Relaxed structures: HgAsP

In HgAsP, one P atom in 9 was replaced by Sn, Sb or Bi. All runs used one cell of 27 atoms, in which the atoms and the lattice relaxed.

HgAsP (P3m1), relaxed in r2SCAN+D3(BJ):
{"group": "P3m1", "cell": {"a": 3.41, "c": 7.442}, "sites": [["As", "1c", "2/3", "1/3", 0.4238], ["Hg", "1a", 0, 0, 0.9995], ["P", "1b", "1/3", "2/3", 0.5989]]}

HgAsP (P3m1), relaxed in rVV10:
{"group": "P3m1", "cell": {"a": 3.492, "c": 7.478}, "sites": [["As", "1c", "2/3", "1/3", 0.5783], ["Hg", "1a", 0, 0, 0.9983], ["P", "1b", "1/3", "2/3", 0.4012]]}

HgAsP (P3m1), relaxed in r2SCAN+rVV10:
{"group": "P3m1", "cell": {"a": 3.415, "c": 7.418}, "sites": [["As", "1c", "2/3", "1/3", 0.4233], ["Hg", "1a", 0, 0, 0.9995], ["P", "1b", "1/3", "2/3", 0.5994]]}

Sn substituting for P in HgAsP (P3m1), 1 in 9, relaxed in r2SCAN+D3(BJ):
{"group": "R3m", "cell": {"a": 10.433, "c": 20.833}, "sites": [["As", "9b", 0.1074, 0.5537, 0.9094], ["As", "9b", 0.1081, 0.2162, 0.9253], ["As", "9b", 0.111, 0.5555, 0.2492], ["Hg", "9b", 0.1984, 0.3968, 0.7811], ["Hg", "9b", 0.2117, 0.1059, 0.4389], ["Hg", "9b", 0.2199, 0.4397, 0.4462], ["P", "3a", 0, 0, 0.3011], ["P", "3a", 0, 0, 0.6444], ["P", "18c", 0.0029, 0.3411, 0.9754], ["Sn", "3a", 0, 0, 0.0183]]}

Sn substituting for P in HgAsP (P3m1), 1 in 9, relaxed in rVV10:
{"group": "R3m", "cell": {"a": 10.701, "c": 21.116}, "sites": [["As", "9b", 0.1078, 0.5539, 0.9106], ["As", "9b", 0.1096, 0.2191, 0.9233], ["As", "9b", 0.1102, 0.5551, 0.2483], ["Hg", "9b", 0.2018, 0.4036, 0.7832], ["Hg", "9b", 0.2145, 0.1073, 0.4403], ["Hg", "9b", 0.2217, 0.4434, 0.4456], ["P", "3a", 0, 0, 0.3028], ["P", "3a", 0, 0, 0.6431], ["P", "18c", 0.0024, 0.3398, 0.9754], ["Sn", "3a", 0, 0, 0.0146]]}

Sn substituting for P in HgAsP (P3m1), 1 in 9, relaxed in r2SCAN+rVV10:
{"group": "R3m", "cell": {"a": 10.451, "c": 20.724}, "sites": [["As", "9b", 0.1073, 0.5537, 0.909], ["As", "9b", 0.1079, 0.2158, 0.9251], ["As", "9b", 0.111, 0.222, 0.5824], ["Hg", "9b", 0.1979, 0.3957, 0.7813], ["Hg", "9b", 0.2115, 0.1058, 0.4388], ["Hg", "9b", 0.2195, 0.4391, 0.4462], ["P", "3a", 0, 0, 0.3011], ["P", "3a", 0, 0, 0.645], ["P", "18c", 0.0029, 0.341, 0.9755], ["Sn", "3a", 0, 0, 0.019]]}

Sb substituting for P in HgAsP (P3m1), 1 in 9, relaxed in r2SCAN+D3(BJ):
{"group": "R3m", "cell": {"a": 10.361, "c": 22.07}, "sites": [["As", "9b", 0.1103, 0.5551, 0.2473], ["As", "9b", 0.1109, 0.2217, 0.256], ["As", "9b", 0.1109, 0.5555, 0.5842], ["Hg", "9b", 0.2012, 0.4024, 0.1135], ["Hg", "9b", 0.2185, 0.437, 0.7785], ["Hg", "9b", 0.2195, 0.1098, 0.7749], ["P", "3a", 0, 0, 0.6388], ["P", "3a", 0, 0, 0.9761], ["P", "18c", 0.0017, 0.3402, 0.3086], ["Sb", "3a", 0, 0, 0.3368]]}

Sb substituting for P in HgAsP (P3m1), 1 in 9, relaxed in rVV10:
{"group": "R3m", "cell": {"a": 10.618, "c": 22.078}, "sites": [["As", "9b", 0.1105, 0.5553, 0.583], ["As", "9b", 0.1106, 0.5553, 0.2465], ["As", "9b", 0.1109, 0.2218, 0.2556], ["Hg", "9b", 0.2026, 0.4052, 0.1151], ["Hg", "9b", 0.2198, 0.4395, 0.7785], ["Hg", "9b", 0.2199, 0.11, 0.7754], ["P", "3a", 0, 0, 0.639], ["P", "3a", 0, 0, 0.9756], ["P", "18c", 0.0016, 0.3402, 0.3086], ["Sb", "3a", 0, 0, 0.3379]]}

Sb substituting for P in HgAsP (P3m1), 1 in 9, relaxed in r2SCAN+rVV10:
{"group": "R3m", "cell": {"a": 10.383, "c": 21.815}, "sites": [["As", "9b", 0.1097, 0.2194, 0.2571], ["As", "9b", 0.1104, 0.5552, 0.2459], ["As", "9b", 0.111, 0.2219, 0.9175], ["Hg", "9b", 0.1975, 0.3951, 0.1123], ["Hg", "9b", 0.2159, 0.4318, 0.779], ["Hg", "9b", 0.2182, 0.1091, 0.7743], ["P", "3a", 0, 0, 0.6381], ["P", "3a", 0, 0, 0.9772], ["P", "18c", 0.0022, 0.3411, 0.3087], ["Sb", "3a", 0, 0, 0.3408]]}

Bi substituting for P in HgAsP (P3m1), 1 in 9, relaxed in r2SCAN+D3(BJ):
{"group": "R3m", "cell": {"a": 10.39, "c": 21.858}, "sites": [["As", "9b", 0.1094, 0.2187, 0.924], ["As", "9b", 0.11, 0.555, 0.912], ["As", "9b", 0.1111, 0.2222, 0.5839], ["Bi", "3a", 0, 0, 0.0141], ["Hg", "9b", 0.1949, 0.3898, 0.7818], ["Hg", "9b", 0.2149, 0.4297, 0.4442], ["Hg", "9b", 0.2176, 0.1088, 0.4404], ["P", "3a", 0, 0, 0.3036], ["P", "3a", 0, 0, 0.6431], ["P", "18c", 0.0027, 0.3414, 0.9745]]}

Bi substituting for P in HgAsP (P3m1), 1 in 9, relaxed in rVV10:
{"group": "R3m", "cell": {"a": 10.647, "c": 21.91}, "sites": [["As", "9b", 0.1097, 0.2193, 0.2567], ["As", "9b", 0.1104, 0.5552, 0.5822], ["As", "9b", 0.1105, 0.5552, 0.2447], ["Bi", "3a", 0, 0, 0.348], ["Hg", "9b", 0.1977, 0.3954, 0.1178], ["Hg", "9b", 0.2186, 0.1093, 0.7744], ["Hg", "9b", 0.2187, 0.4374, 0.7774], ["P", "3a", 0, 0, 0.6373], ["P", "3a", 0, 0, 0.975], ["P", "18c", 0.0021, 0.3411, 0.3077]]}

Bi substituting for P in HgAsP (P3m1), 1 in 9, relaxed in r2SCAN+rVV10:
{"group": "R3m", "cell": {"a": 10.41, "c": 21.633}, "sites": [["As", "9b", 0.1086, 0.2171, 0.2577], ["As", "9b", 0.11, 0.555, 0.2441], ["As", "9b", 0.1109, 0.2218, 0.917], ["Bi", "3a", 0, 0, 0.3503], ["Hg", "9b", 0.1929, 0.3858, 0.115], ["Hg", "9b", 0.2138, 0.4275, 0.7779], ["Hg", "9b", 0.2164, 0.1082, 0.7734], ["P", "3a", 0, 0, 0.6364], ["P", "3a", 0, 0, 0.9772], ["P", "18c", 0.003, 0.3419, 0.3079]]}
